Relaxed structures: Mg2Cd2STe3

One point defect at a time was put into Mg2Cd2STe3: S vacancy; Cd vacancy (next to 4 Te); Te vacancy (site 2 of 2). The perfect cell has 32 atoms. Its lattice was held, and the atoms relaxed.

Mg2Cd2STe3 (Pmm2), relaxed in PBEsol (Quantum ESPRESSO):
{"group": "Pmm2", "cell": {"a": 4.46, "b": 8.971, "c": 6.189}, "sites": [["Cd", "1a", 0, 0, 0.0381], ["Cd", "1b", 0, 0.5, 0.9898], ["Mg", "2h", 0.5, 0.2253, 0.4809], ["S", "1c", 0.5, 0, 0.2552], ["Te", "1d", 0.5, 0.5, 0.2633], ["Te", "2g", 0, 0.2383, 0.7459]]}

A neutral S vacancy in Mg2Cd2STe3 (Pmm2), 32-atom cell, relaxed in r2SCAN (VASP):
{"group": "Fmm2", "cell": {"a": 17.975, "b": 18.004, "c": 12.466}, "sites": [["Cd", "8d", 0.0834, 0, 0.3438], ["Cd", "8d", 0.1272, 0, 0.8522], ["Cd", "16e", 0.1285, 0.2489, 0.385], ["Mg", "8c", 0, 0.1122, 0.6324], ["Mg", "8c", 0, 0.1291, 0.1281], ["Mg", "16e", 0.2474, 0.1089, 0.637], ["S", "4a", 0, 0, 0.7461], ["S", "8d", 0.2467, 0, 0.2514], ["Te", "8b", 0.25, 0.25, 0.2409], ["Te", "8c", 0, 0.245, 0.7521], ["Te", "16e", 0.1239, 0.1145, 0.4983], ["Te", "16e", 0.1264, 0.1176, 0.0059]]}

A neutral S vacancy in Mg2Cd2STe3 (Pmm2), 32-atom cell, relaxed in PBEsol (Quantum ESPRESSO):
{"group": "Fmm2", "cell": {"a": 17.84, "b": 17.942, "c": 12.378}, "sites": [["Cd", "8d", 0.0899, 0, 0.3391], ["Cd", "8d", 0.1277, 0, 0.8538], ["Cd", "16e", 0.1266, 0.2496, 0.3845], ["Mg", "8c", 0, 0.1122, 0.632], ["Mg", "8c", 0, 0.1176, 0.1397], ["Mg", "16e", 0.248, 0.1091, 0.6359], ["S", "4a", 0, 0, 0.7478], ["S", "8d", 0.2447, 0, 0.253], ["Te", "8b", 0.25, 0.25, 0.2423], ["Te", "8c", 0, 0.2474, 0.749], ["Te", "16e", 0.1237, 0.1141, 0.4954], ["Te", "16e", 0.1247, 0.1176, 0.0059]]}

A neutral Cd vacancy (next to 4 Te) in Mg2Cd2STe3 (Pmm2), 32-atom cell, relaxed in r2SCAN (VASP):
{"group": "Fmm2", "cell": {"a": 17.975, "b": 18.004, "c": 12.466}, "sites": [["Cd", "4a", 0, 0, 0.2556], ["Cd", "8b", 0.25, 0.25, 0.2319], ["Cd", "8c", 0, 0.2421, 0.7351], ["Cd", "8d", 0.2427, 0, 0.7518], ["Mg", "16e", 0.1205, 0.1373, 0.0066], ["Mg", "16e", 0.1241, 0.1355, 0.5118], ["S", "16e", 0.1244, 0.2499, 0.6206], ["Te", "8c", 0, 0.1156, 0.8675], ["Te", "8c", 0, 0.1337, 0.3769], ["Te", "8d", 0.1131, 0, 0.6248], ["Te", "8d", 0.1271, 0, 0.1198], ["Te", "16e", 0.2493, 0.1296, 0.8794]]}

A neutral Cd vacancy (next to 4 Te) in Mg2Cd2STe3 (Pmm2), 32-atom cell, relaxed in PBEsol (Quantum ESPRESSO):
{"group": "Fmm2", "cell": {"a": 17.84, "b": 17.942, "c": 12.378}, "sites": [["Cd", "4a", 0, 0, 0.2551], ["Cd", "8b", 0.25, 0.25, 0.2318], ["Cd", "8c", 0, 0.2432, 0.7373], ["Cd", "8d", 0.2442, 0, 0.7502], ["Mg", "16e", 0.1189, 0.1375, 0.0032], ["Mg", "16e", 0.1239, 0.1346, 0.5155], ["S", "16e", 0.1242, 0.2491, 0.122], ["Te", "8c", 0, 0.1119, 0.8582], ["Te", "8c", 0, 0.1323, 0.3778], ["Te", "8d", 0.1094, 0, 0.6341], ["Te", "8d", 0.1263, 0, 0.1174], ["Te", "16e", 0.2499, 0.1291, 0.8784]]}

A neutral Te vacancy (site 2 of 2) in Mg2Cd2STe3 (Pmm2), 32-atom cell, relaxed in r2SCAN (VASP):
{"group": "Fmm2", "cell": {"a": 17.975, "b": 18.004, "c": 12.466}, "sites": [["Cd", "8d", 0.0793, 0, 0.1068], ["Cd", "8d", 0.1327, 0, 0.6252], ["Cd", "16e", 0.1278, 0.2466, 0.1124], ["Mg", "8c", 0, 0.1355, 0.3859], ["Mg", "8c", 0, 0.157, 0.8692], ["Mg", "16e", 0.2472, 0.1337, 0.3879], ["S", "8b", 0.25, 0.25, 0.4956], ["S", "8c", 0, 0.247, 0.5023], ["Te", "4a", 0, 0, 0.4997], ["Te", "8d", 0.2335, 0, 0.0033], ["Te", "16e", 0.1233, 0.1242, 0.2519], ["Te", "16e", 0.127, 0.1296, 0.7553]]}

A neutral Te vacancy (site 2 of 2) in Mg2Cd2STe3 (Pmm2), 32-atom cell, relaxed in PBEsol (Quantum ESPRESSO):
{"group": "Fmm2", "cell": {"a": 17.84, "b": 17.942, "c": 12.378}, "sites": [["Cd", "8d", 0.0797, 0, 0.1048], ["Cd", "8d", 0.1324, 0, 0.6252], ["Cd", "16e", 0.1274, 0.2468, 0.1127], ["Mg", "8c", 0, 0.1369, 0.3849], ["Mg", "8c", 0, 0.1518, 0.8751], ["Mg", "16e", 0.2467, 0.1337, 0.388], ["S", "8b", 0.25, 0.25, 0.4973], ["S", "8c", 0, 0.2478, 0.504], ["Te", "4a", 0, 0, 0.4984], ["Te", "8d", 0.2328, 0, 0.0039], ["Te", "16e", 0.123, 0.123, 0.2491], ["Te", "16e", 0.127, 0.1294, 0.7546]]}
